Relaxed structures: Hg2ZnTe3

In Hg2ZnTe3, every Zn atom was replaced by Be, Mg or Cd. Each began in the structure of Hg2ZnTe3, and the atoms and the lattice relaxed within its symmetry.

Hg2ZnTe3 (I4/mmm), unstable to distortion according to a learned potential, relaxed in PBEsol:
{"group": "I4/mmm", "cell": {"a": 4.169, "c": 17.754}, "sites": [["Hg", "4e", 0, 0, 0.3328], ["Te", "2b", 0, 0, 0.5], ["Te", "4e", 0, 0, 0.1599], ["Zn", "2a", 0, 0, 0]]}

Hg2ZnTe3 (I4/mmm), unstable to distortion according to a learned potential, relaxed in r2SCAN+D3(BJ):
{"group": "I4/mmm", "cell": {"a": 4.19, "c": 17.916}, "sites": [["Hg", "4e", 0, 0, 0.3335], ["Te", "2b", 0, 0, 0.5], ["Te", "4e", 0, 0, 0.1594], ["Zn", "2a", 0, 0, 0]]}

Hg2ZnTe3 (I4/mmm), unstable to distortion according to a learned potential, relaxed in HSE06:
{"group": "I4/mmm", "cell": {"a": 4.2, "c": 18.156}, "sites": [["Hg", "4e", 0, 0, 0.3348], ["Te", "2b", 0, 0, 0.5], ["Te", "4e", 0, 0, 0.1601], ["Zn", "2a", 0, 0, 0]]}

Hg2ZnTe3 (I4/mmm), unstable to distortion according to a learned potential, relaxed in HSEsol:
{"group": "I4/mmm", "cell": {"a": 4.148, "c": 17.884}, "sites": [["Hg", "4e", 0, 0, 0.3341], ["Te", "2b", 0, 0, 0.5], ["Te", "4e", 0, 0, 0.1605], ["Zn", "2a", 0, 0, 0]]}

Hg2BeTe3 (I4/mmm), unstable to distortion according to a learned potential, relaxed in PBEsol:
{"group": "I4/mmm", "cell": {"a": 4.119, "c": 17.431}, "sites": [["Be", "2a", 0, 0, 0], ["Hg", "4e", 0, 0, 0.3311], ["Te", "2b", 0, 0, 0.5], ["Te", "4e", 0, 0, 0.1525]]}

Hg2BeTe3 (I4/mmm), unstable to distortion according to a learned potential, relaxed in HSE06:
{"group": "I4/mmm", "cell": {"a": 4.165, "c": 17.6}, "sites": [["Be", "2a", 0, 0, 0], ["Hg", "4e", 0, 0, 0.333], ["Te", "2b", 0, 0, 0.5], ["Te", "4e", 0, 0, 0.1515]]}

Hg2BeTe3 (I4/mmm), unstable to distortion according to a learned potential, relaxed in HSEsol:
{"group": "I4/mmm", "cell": {"a": 4.111, "c": 17.434}, "sites": [["Be", "2a", 0, 0, 0], ["Hg", "4e", 0, 0, 0.3326], ["Te", "2b", 0, 0, 0.5], ["Te", "4e", 0, 0, 0.1535]]}

Hg2MgTe3 (I4/mmm), unstable to distortion according to a learned potential, relaxed in PBEsol:
{"group": "I4/mmm", "cell": {"a": 4.19, "c": 18.338}, "sites": [["Hg", "4e", 0, 0, 0.3345], ["Mg", "2a", 0, 0, 0], ["Te", "2b", 0, 0, 0.5], ["Te", "4e", 0, 0, 0.1628]]}

Hg2MgTe3 (I4/mmm), unstable to distortion according to a learned potential, relaxed in r2SCAN+D3(BJ):
{"group": "I4/mmm", "cell": {"a": 4.206, "c": 18.507}, "sites": [["Hg", "4e", 0, 0, 0.3348], ["Mg", "2a", 0, 0, 0], ["Te", "2b", 0, 0, 0.5], ["Te", "4e", 0, 0, 0.162]]}

Hg2MgTe3 (I4/mmm), unstable to distortion according to a learned potential, relaxed in HSE06:
{"group": "I4/mmm", "cell": {"a": 4.215, "c": 18.725}, "sites": [["Hg", "4e", 0, 0, 0.3366], ["Mg", "2a", 0, 0, 0], ["Te", "2b", 0, 0, 0.5], ["Te", "4e", 0, 0, 0.1617]]}

Hg2MgTe3 (I4/mmm), unstable to distortion according to a learned potential, relaxed in HSEsol:
{"group": "I4/mmm", "cell": {"a": 4.175, "c": 18.368}, "sites": [["Hg", "4e", 0, 0, 0.3353], ["Mg", "2a", 0, 0, 0], ["Te", "2b", 0, 0, 0.5], ["Te", "4e", 0, 0, 0.1629]]}

Hg2CdTe3 (I4/mmm), unstable to distortion according to a learned potential, relaxed in r2SCAN:
{"group": "I4/mmm", "cell": {"a": 4.281, "c": 18.524}, "sites": [["Cd", "2a", 0, 0, 0], ["Hg", "4e", 0, 0, 0.3348], ["Te", "2b", 0, 0, 0.5], ["Te", "4e", 0, 0, 0.1641]]}

Hg2CdTe3 (I4/mmm), unstable to distortion according to a learned potential, relaxed in PBEsol:
{"group": "I4/mmm", "cell": {"a": 4.235, "c": 18.101}, "sites": [["Cd", "2a", 0, 0, 0], ["Hg", "4e", 0, 0, 0.3338], ["Te", "2b", 0, 0, 0.5], ["Te", "4e", 0, 0, 0.1649]]}

Hg2CdTe3 (I4/mmm), unstable to distortion according to a learned potential, relaxed in HSE06:
{"group": "I4/mmm", "cell": {"a": 4.266, "c": 18.509}, "sites": [["Cd", "2a", 0, 0, 0], ["Hg", "4e", 0, 0, 0.3351], ["Te", "2b", 0, 0, 0.5], ["Te", "4e", 0, 0, 0.1645]]}

Hg2CdTe3 (I4/mmm), unstable to distortion according to a learned potential, relaxed in HSEsol:
{"group": "I4/mmm", "cell": {"a": 4.213, "c": 18.208}, "sites": [["Cd", "2a", 0, 0, 0], ["Hg", "4e", 0, 0, 0.3345], ["Te", "2b", 0, 0, 0.5], ["Te", "4e", 0, 0, 0.1649]]}

Hg2CdTe3 (I4/mmm), held on the lattice of Hg2ZnTe3, relaxed in r2SCAN:
{"group": "I4/mmm", "cell": {"a": 4.218, "c": 18.089}, "sites": [["Cd", "2a", 0, 0, 0], ["Hg", "4e", 0, 0, 0.3339], ["Te", "2b", 0, 0, 0.5], ["Te", "4e", 0, 0, 0.1647]]}

Hg2CdTe3 (I4/mmm), held on the lattice of Hg2ZnTe3, relaxed in PBEsol:
{"group": "I4/mmm", "cell": {"a": 4.169, "c": 17.754}, "sites": [["Cd", "2a", 0, 0, 0], ["Hg", "4e", 0, 0, 0.3335], ["Te", "2b", 0, 0, 0.5], ["Te", "4e", 0, 0, 0.1651]]}

Hg2CdTe3 (I4/mmm), held on the lattice of Hg2ZnTe3, relaxed in HSE06:
{"group": "I4/mmm", "cell": {"a": 4.199, "c": 18.155}, "sites": [["Cd", "2a", 0, 0, 0], ["Hg", "4e", 0, 0, 0.3343], ["Te", "2b", 0, 0, 0.5], ["Te", "4e", 0, 0, 0.1649]]}

Hg2CdTe3 (I4/mmm), held on the lattice of Hg2ZnTe3, relaxed in HSEsol:
{"group": "I4/mmm", "cell": {"a": 4.148, "c": 17.887}, "sites": [["Cd", "2a", 0, 0, 0], ["Hg", "4e", 0, 0, 0.3339], ["Te", "2b", 0, 0, 0.5], ["Te", "4e", 0, 0, 0.1651]]}
